Computed properties of HGeAsO4 (P2/c)

HGeAsO4 was modelled from HPbAsO4 (P2/c) by replacing Pb by Ge.

Method
r2SCAN: meta-GGA DFT (VASP), gave the structure
PBE0@PBE: hybrid DFT (GPAW), at the r2SCAN geometry
PBE: plane-wave DFT (VASP), relaxed for itself
MACE-MPA-0: machine-learned potential, relaxed for itself

Computing times, on virtual CPUs of a shared server
Method | k-points | One run
r2SCAN (VASP) | 6×4×5 | not given
PBE (VASP) | 6×4×5 | not given
LAK (VASP) | 6×4×5 | not given
PBE0@PBE (GPAW) | 3×2×3 | 2.1 min on 4 CPUs
MACE-MPA-0 | n/a | under 1 s on 1 CPU
One run is the wall time to compute the 14-atom cell from scratch, at fixed geometry with those k-points, plus any analysis of its bands, orbitals and charges, which differs between methods.

A machine-learned potential finds that this structure, once disturbed, distorts and gains at least 31 meV per atom. The PBE0@PBE k-mesh misses a band edge, which was reached by a step of 0.20 eV along the r2SCAN bands.

Structure
Monoclinic, P2/c (No. 13), with a = 4.730 Å, b = 6.806 Å, c = 5.746 Å, β = 98.3°
H 2b (1/2, 1/2, 0)
O 4g (0.617, 0.344, 0.037), 4g (0.232, 0.059, 0.118)
As 2f (1/2, 0.210, 1/4)
Ge 2e (0, 0.146, 3/4)

Ge has 4 O at 1.99 to 2.31 Å; As has 4 O at 1.68 to 1.72 Å.

Stability
At 0 K, MACE-MPA-0 finds it unstable, with imaginary vibration at the zone centre (down to 418i cm⁻¹).

Properties
Property | r2SCAN | PBE0@PBE | PBE | MACE-MPA-0
Band gap (eV) | 3.47 | 5.06 | 2.96 | n/a
Formation energy (eV/atom) | −1.217 | n/a | −1.132 | −1.301
Volume per atom (Å³) | 13.07 | n/a | 13.93 | 13.99
Harmonic-mean electron mass (m_e) | 0.757 | n/a | n/a | n/a

In r2SCAN the gap is direct; the valence edge is mainly O p and Ge s; the conduction edge is mainly Ge p and O p. Local-orbital LDA in the program SIESTA disagrees on the volume per atom, giving 12.05 Å³.